Relaxed structures: CaMgHfGe2

Biaxial strain was applied to CaMgHfGe2 in the (001) plane. Positive strain is tensile. Indices refer to the conventional cell of the ordered crystal (Cmmm). The atoms and the rest of the lattice relaxed, so that the only stress is the imposed one.

CaMgHfGe2 (Cmmm), -2% biaxial strain in the (001) plane, relaxed in PBEsol (GPAW):
{"group": "Cmmm", "cell": {"a": 9.59, "b": 10.082, "c": 4.092}, "sites": [["Ca", "4j", 0, 0.3242, 0.5], ["Ge", "4g", 0.1339, 0.5, 0], ["Ge", "4i", 0, 0.121, 0], ["Hf", "4h", 0.1723, 0, 0.5], ["Mg", "4e", 0.25, 0.25, 0]]}

CaMgHfGe2 (Cmmm), -1% biaxial strain in the (001) plane, relaxed in PBEsol (GPAW):
{"group": "Cmmm", "cell": {"a": 9.687, "b": 10.185, "c": 4.062}, "sites": [["Ca", "4j", 0, 0.3242, 0.5], ["Ge", "4g", 0.1339, 0.5, 0], ["Ge", "4i", 0, 0.1204, 0], ["Hf", "4h", 0.1723, 0, 0.5], ["Mg", "4e", 0.25, 0.25, 0]]}

CaMgHfGe2 (Cmmm), +1% biaxial strain in the (001) plane, relaxed in PBEsol (GPAW):
{"group": "Cmmm", "cell": {"a": 9.883, "b": 10.391, "c": 3.999}, "sites": [["Ca", "4j", 0, 0.3238, 0.5], ["Ge", "4g", 0.1337, 0.5, 0], ["Ge", "4i", 0, 0.119, 0], ["Hf", "4h", 0.172, 0, 0.5], ["Mg", "4e", 0.25, 0.25, 0]]}

CaMgHfGe2 (Cmmm), +2% biaxial strain in the (001) plane, relaxed in PBEsol (GPAW):
{"group": "Cmmm", "cell": {"a": 9.981, "b": 10.494, "c": 3.959}, "sites": [["Ca", "4j", 0, 0.3233, 0.5], ["Ge", "4g", 0.1334, 0.5, 0], ["Ge", "4i", 0, 0.1183, 0], ["Hf", "4h", 0.1717, 0, 0.5], ["Mg", "4e", 0.25, 0.25, 0]]}

CaMgHfGe2 (Cmmm), +2% biaxial strain in the (001) plane, other dimensions held, relaxed in PBEsol (GPAW):
{"group": "Cmmm", "cell": {"a": 9.981, "b": 10.494, "c": 4.033}, "sites": [["Ca", "4j", 0, 0.3241, 0.5], ["Ge", "4g", 0.1347, 0.5, 0], ["Ge", "4i", 0, 0.1184, 0], ["Hf", "4h", 0.1717, 0, 0.5], ["Mg", "4e", 0.25, 0.25, 0]]}
